Relaxed structures: WMoN2

One point defect at a time was put into WMoN2: N vacancy (next to 4 Mo and 2 W); Mo vacancy. The perfect cell has 32 atoms. Its lattice was held, and the atoms relaxed.

WMoN2 (Cmce), relaxed in PBE (VASP):
{"group": "Cmce", "cell": {"a": 5.751, "b": 9.971, "c": 5.714}, "sites": [["Mo", "8f", 0, 0.2395, 0.9986], ["N", "8e", 0.25, 0.1645, 0.75], ["N", "8f", 0, 0.0812, 0.2699], ["W", "8d", 0.2315, 0, 0]]}

A neutral N vacancy (next to 4 Mo and 2 W) in WMoN2 (Cmce), 32-atom cell, relaxed in PBE (VASP):
{"group": "C2", "cell": {"a": 5.751, "b": 9.971, "c": 11.427, "beta": 90.0}, "sites": [["Mo", "4c", 0.2377, 0.2459, 0.1261], ["Mo", "4c", 0.2444, 0.7557, 0.1264], ["Mo", "4c", 0.247, 0.2595, 0.3755], ["Mo", "4c", 0.2477, 0.241, 0.6243], ["N", "2a", 0, 0.164, 0], ["N", "2b", 0, 0.1635, 0.5], ["N", "2b", 0, 0.6657, 0.5], ["N", "4c", 0.0029, 0.8345, 0.7499], ["N", "4c", 0.0041, 0.3361, 0.7516], ["N", "4c", 0.2488, 0.5806, 0.2411], ["N", "4c", 0.2494, 0.9177, 0.9927], ["N", "4c", 0.2497, 0.0826, 0.2586], ["N", "4c", 0.2499, 0.4192, 0.5098], ["W", "4c", 0.0157, 0.4982, 0.8747], ["W", "4c", 0.0161, 0.5008, 0.3754], ["W", "4c", 0.0182, 0.9998, 0.1243], ["W", "4c", 0.0203, 0.9995, 0.6253]]}

A neutral Mo vacancy in WMoN2 (Cmce), 32-atom cell, relaxed in PBE (VASP):
31
Lattice="5.7509 0 0 2.8754 4.9854 0 0 0 11.4274" pbc="T T T"
W 1.556 2.508 0.05
W 4.195 2.508 0.05
Mo 2.875 4.855 0.056
N 5.751 1.675 1.356
N 2.875 1.682 1.535
N 4.299 4.137 1.459
N 7.202 4.137 1.459
Mo 5.751 4.855 2.782
Mo 5.751 0.079 2.894
W 4.398 2.492 2.895
W 7.104 2.492 2.895
N 2.875 3.296 4.232
N 1.444 0.849 4.328
N 4.307 0.849 4.328
N 5.751 3.308 4.427
Mo 2.875 0.118 5.753
W 1.546 2.497 5.774
W 4.205 2.497 5.774
Mo 2.875 4.873 5.784
N 5.751 1.683 7.089
N 4.318 4.144 7.204
N 7.183 4.144 7.204
N 2.875 1.684 7.317
W 4.428 2.488 8.649
W 7.074 2.488 8.649
Mo 5.751 0.115 8.655
Mo 5.751 4.875 8.731
N 2.875 3.315 9.948
N 1.422 0.873 10.076
N 4.329 0.873 10.076
N 5.751 3.276 10.178
